Relaxed structures: Li2AgAl

In Li2AgAl, every Ag atom was replaced by Rh or Pt. Each began in the structure of Li2AgAl, and the atoms and the lattice relaxed within its symmetry.

Li2AgAl (F-43m), relaxed in rSCAN (GPAW):
{"group": "F-43m", "cell": {"a": 6.281}, "sites": [["Ag", "4d", 0.25, 0.25, 0.75], ["Al", "4a", 0, 0, 0], ["Li", "4b", 0, 0, 0.5], ["Li", "4c", 0.25, 0.25, 0.25]]}

Li2AgAl (F-43m), relaxed in optB88-vdW (CP2K):
{"group": "F-43m", "cell": {"a": 6.336}, "sites": [["Ag", "4d", 0.25, 0.25, 0.75], ["Al", "4a", 0, 0, 0], ["Li", "4b", 0, 0, 0.5], ["Li", "4c", 0.25, 0.25, 0.25]]}

Li2RhAl (F-43m), relaxed in rSCAN (GPAW):
{"group": "F-43m", "cell": {"a": 5.975}, "sites": [["Al", "4a", 0, 0, 0], ["Li", "4b", 0, 0, 0.5], ["Li", "4c", 0.25, 0.25, 0.25], ["Rh", "4d", 0.25, 0.25, 0.75]]}

Li2PtAl (F-43m), relaxed in PBEsol (VASP):
{"group": "F-43m", "cell": {"a": 5.993}, "sites": [["Al", "4a", 0, 0, 0], ["Li", "4b", 0, 0, 0.5], ["Li", "4c", 0.25, 0.25, 0.25], ["Pt", "4d", 0.25, 0.25, 0.75]]}

Li2PtAl (F-43m), relaxed in LDA (GPAW):
{"group": "F-43m", "cell": {"a": 5.946}, "sites": [["Al", "4a", 0, 0, 0], ["Li", "4b", 0, 0, 0.5], ["Li", "4c", 0.25, 0.25, 0.25], ["Pt", "4d", 0.25, 0.25, 0.75]]}

Li2PtAl (F-43m), relaxed in rSCAN (GPAW):
{"group": "F-43m", "cell": {"a": 6.029}, "sites": [["Al", "4a", 0, 0, 0], ["Li", "4b", 0, 0, 0.5], ["Li", "4c", 0.25, 0.25, 0.25], ["Pt", "4d", 0.25, 0.25, 0.75]]}

Li2PtAl (F-43m), relaxed in optB88-vdW (CP2K):
{"group": "F-43m", "cell": {"a": 6.06}, "sites": [["Al", "4a", 0, 0, 0], ["Li", "4b", 0, 0, 0.5], ["Li", "4c", 0.25, 0.25, 0.25], ["Pt", "4d", 0.25, 0.25, 0.75]]}

Li2RhAl (F-43m), held on the lattice of Li2AgAl, relaxed in PBEsol (VASP):
{"group": "F-43m", "cell": {"a": 6.225}, "sites": [["Al", "4a", 0, 0, 0], ["Li", "4b", 0, 0, 0.5], ["Li", "4c", 0.25, 0.25, 0.25], ["Rh", "4d", 0.25, 0.25, 0.75]]}

Li2RhAl (F-43m), held on the lattice of Li2AgAl, relaxed in LDA (GPAW):
{"group": "F-43m", "cell": {"a": 6.147}, "sites": [["Al", "4a", 0, 0, 0], ["Li", "4b", 0, 0, 0.5], ["Li", "4c", 0.25, 0.25, 0.25], ["Rh", "4d", 0.25, 0.25, 0.75]]}

Li2RhAl (F-43m), held on the lattice of Li2AgAl, relaxed in rSCAN (GPAW):
{"group": "F-43m", "cell": {"a": 6.281}, "sites": [["Al", "4a", 0, 0, 0], ["Li", "4b", 0, 0, 0.5], ["Li", "4c", 0.25, 0.25, 0.25], ["Rh", "4d", 0.25, 0.25, 0.75]]}
